Relaxed structures: BP

Sheets with different numbers of (0001) layers were taken from layered BP, stacked as in the bulk. Each sheet stands free in vacuum, and its atoms and in-plane lattice relaxed.

A sheet of BP (P-6m2), 3 layers, relaxed in rev-vdW-DF2 (Quantum ESPRESSO):
6
Lattice="3.212 0 0 -1.606 2.7817 0 0 0 20.1508" pbc="T T F"
B 0 0 6.445
P 0 1.854 6.46
P 1.606 0.927 10.075
B 0 1.854 10.075
B 0 0 13.706
P 0 1.854 13.691
